Relaxed structures: WMo3S4Te4

Biaxial strain was applied to WMo3S4Te4 in the (001) plane. Positive strain is tensile. Indices refer to the conventional cell of the ordered crystal (Pm). The atoms and the rest of the lattice relaxed, so that the only stress is the imposed one.

WMo3S4Te4 (Pm), relaxed in r2SCAN+D3(BJ) (VASP):
{"group": "Pm", "cell": {"a": 6.028, "b": 3.33, "c": 13.011, "beta": 95.27}, "sites": [["Mo", "1a", 0.1902, 0, 0.9962], ["Mo", "1a", 0.6826, 0, 0.4819], ["Mo", "1b", 0.3077, 0.5, 0.4949], ["S", "1a", 0.0585, 0, 0.4002], ["S", "1a", 0.888, 0, 0.8582], ["S", "1b", 0.4037, 0.5, 0.9001], ["S", "1b", 0.5562, 0.5, 0.3593], ["Te", "1a", 0.4489, 0, 0.649], ["Te", "1a", 0.5963, 0, 0.1143], ["Te", "1b", 0.1059, 0.5, 0.1497], ["Te", "1b", 0.9512, 0.5, 0.6153], ["W", "1b", 0.8106, 0.5, 0.9809]]}

WMo3S4Te4 (Pm), +0.5% biaxial strain in the (001) plane, relaxed in r2SCAN+D3(BJ) (VASP):
{"group": "Pm", "cell": {"a": 6.058, "b": 3.347, "c": 12.943, "beta": 95.4}, "sites": [["Mo", "1a", 0.1897, 0, 0.996], ["Mo", "1a", 0.6828, 0, 0.482], ["Mo", "1b", 0.3082, 0.5, 0.4947], ["S", "1a", 0.0588, 0, 0.4004], ["S", "1a", 0.8869, 0, 0.858], ["S", "1b", 0.4029, 0.5, 0.9001], ["S", "1b", 0.5565, 0.5, 0.3591], ["Te", "1a", 0.4494, 0, 0.6492], ["Te", "1a", 0.5964, 0, 0.1142], ["Te", "1b", 0.1062, 0.5, 0.15], ["Te", "1b", 0.9518, 0.5, 0.6153], ["W", "1b", 0.8103, 0.5, 0.9809]]}

WMo3S4Te4 (Pm), +0.5% biaxial strain in the (001) plane, relaxed in PBE+D3(BJ) (VASP):
{"group": "Pm", "cell": {"a": 6.059, "b": 3.324, "c": 12.432, "beta": 95.69}, "sites": [["Mo", "1a", 0.1902, 0, 0.9954], ["Mo", "1a", 0.6862, 0, 0.4813], ["Mo", "1b", 0.3062, 0.5, 0.4931], ["S", "1a", 0.0552, 0, 0.3979], ["S", "1a", 0.8893, 0, 0.8512], ["S", "1b", 0.4034, 0.5, 0.8971], ["S", "1b", 0.5534, 0.5, 0.3531], ["Te", "1a", 0.4529, 0, 0.6554], ["Te", "1a", 0.5968, 0, 0.119], ["Te", "1b", 0.1047, 0.5, 0.157], ["Te", "1b", 0.954, 0.5, 0.6201], ["W", "1b", 0.8076, 0.5, 0.9794]]}

WMo3S4Te4 (Pm), +1% biaxial strain in the (001) plane, relaxed in r2SCAN+D3(BJ) (VASP):
{"group": "Pm", "cell": {"a": 6.088, "b": 3.363, "c": 12.872, "beta": 95.48}, "sites": [["Mo", "1a", 0.1893, 0, 0.9959], ["Mo", "1a", 0.6828, 0, 0.4821], ["Mo", "1b", 0.3084, 0.5, 0.4945], ["S", "1a", 0.0593, 0, 0.4007], ["S", "1a", 0.8863, 0, 0.8577], ["S", "1b", 0.4024, 0.5, 0.9002], ["S", "1b", 0.5568, 0.5, 0.3589], ["Te", "1a", 0.4495, 0, 0.6495], ["Te", "1a", 0.5965, 0, 0.114], ["Te", "1b", 0.1062, 0.5, 0.1503], ["Te", "1b", 0.9519, 0.5, 0.6152], ["W", "1b", 0.8104, 0.5, 0.9808]]}

WMo3S4Te4 (Pm), +1% biaxial strain in the (001) plane, relaxed in PBE+D3(BJ) (VASP):
{"group": "Pm", "cell": {"a": 6.089, "b": 3.34, "c": 12.371, "beta": 95.68}, "sites": [["Mo", "1a", 0.1902, 0, 0.9952], ["Mo", "1a", 0.686, 0, 0.4814], ["Mo", "1b", 0.3062, 0.5, 0.493], ["S", "1a", 0.0555, 0, 0.3984], ["S", "1a", 0.8895, 0, 0.851], ["S", "1b", 0.4039, 0.5, 0.8973], ["S", "1b", 0.5537, 0.5, 0.353], ["Te", "1a", 0.4524, 0, 0.6556], ["Te", "1a", 0.5966, 0, 0.1187], ["Te", "1b", 0.1046, 0.5, 0.1571], ["Te", "1b", 0.9536, 0.5, 0.6198], ["W", "1b", 0.808, 0.5, 0.9793]]}

WMo3S4Te4 (Pm), +1.5% biaxial strain in the (001) plane, relaxed in r2SCAN+D3(BJ) (VASP):
{"group": "Pm", "cell": {"a": 6.118, "b": 3.38, "c": 12.8, "beta": 95.56}, "sites": [["Mo", "1a", 0.1885, 0, 0.9958], ["Mo", "1a", 0.6834, 0, 0.4822], ["Mo", "1b", 0.3091, 0.5, 0.4943], ["S", "1a", 0.0604, 0, 0.4009], ["S", "1a", 0.8853, 0, 0.8575], ["S", "1b", 0.4014, 0.5, 0.9003], ["S", "1b", 0.5578, 0.5, 0.3588], ["Te", "1a", 0.45, 0, 0.6498], ["Te", "1a", 0.596, 0, 0.1139], ["Te", "1b", 0.1058, 0.5, 0.1506], ["Te", "1b", 0.9526, 0.5, 0.6152], ["W", "1b", 0.8098, 0.5, 0.9808]]}

WMo3S4Te4 (Pm), +1.5% biaxial strain in the (001) plane, relaxed in PBE+D3(BJ) (VASP):
{"group": "Pm", "cell": {"a": 6.119, "b": 3.357, "c": 12.314, "beta": 95.62}, "sites": [["Mo", "1a", 0.1895, 0, 0.995], ["Mo", "1a", 0.6864, 0, 0.4815], ["Mo", "1b", 0.3067, 0.5, 0.493], ["S", "1a", 0.0566, 0, 0.3989], ["S", "1a", 0.8893, 0, 0.8509], ["S", "1b", 0.4038, 0.5, 0.8976], ["S", "1b", 0.5546, 0.5, 0.353], ["Te", "1a", 0.4524, 0, 0.6558], ["Te", "1a", 0.5956, 0, 0.1184], ["Te", "1b", 0.1037, 0.5, 0.1572], ["Te", "1b", 0.9535, 0.5, 0.6196], ["W", "1b", 0.8077, 0.5, 0.9793]]}

WMo3S4Te4 (Pm), +1.5% biaxial strain in the (001) plane, other dimensions held, relaxed in r2SCAN+D3(BJ) (VASP):
{"group": "Pm", "cell": {"a": 6.118, "b": 3.38, "c": 13.01, "beta": 95.38}, "sites": [["Mo", "1a", 0.1878, 0, 0.9961], ["Mo", "1a", 0.6839, 0, 0.4821], ["Mo", "1b", 0.31, 0.5, 0.4944], ["S", "1a", 0.062, 0, 0.4018], ["S", "1a", 0.8848, 0, 0.8598], ["S", "1b", 0.4012, 0.5, 0.9018], ["S", "1b", 0.5591, 0.5, 0.3605], ["Te", "1a", 0.4502, 0, 0.6474], ["Te", "1a", 0.5943, 0, 0.1127], ["Te", "1b", 0.1046, 0.5, 0.1486], ["Te", "1b", 0.9527, 0.5, 0.6134], ["W", "1b", 0.8095, 0.5, 0.9814]]}

WMo3S4Te4 (Pm), +1.5% biaxial strain in the (001) plane, other dimensions held, relaxed in PBE+D3(BJ) (VASP):
{"group": "Pm", "cell": {"a": 6.119, "b": 3.357, "c": 12.498, "beta": 95.82}, "sites": [["Mo", "1a", 0.1901, 0, 0.9954], ["Mo", "1a", 0.6854, 0, 0.4814], ["Mo", "1b", 0.3061, 0.5, 0.4929], ["S", "1a", 0.0557, 0, 0.3995], ["S", "1a", 0.8884, 0, 0.8528], ["S", "1b", 0.4035, 0.5, 0.8987], ["S", "1b", 0.5532, 0.5, 0.3546], ["Te", "1a", 0.4527, 0, 0.6537], ["Te", "1a", 0.5971, 0, 0.1175], ["Te", "1b", 0.1057, 0.5, 0.1554], ["Te", "1b", 0.9537, 0.5, 0.6184], ["W", "1b", 0.8085, 0.5, 0.9797]]}
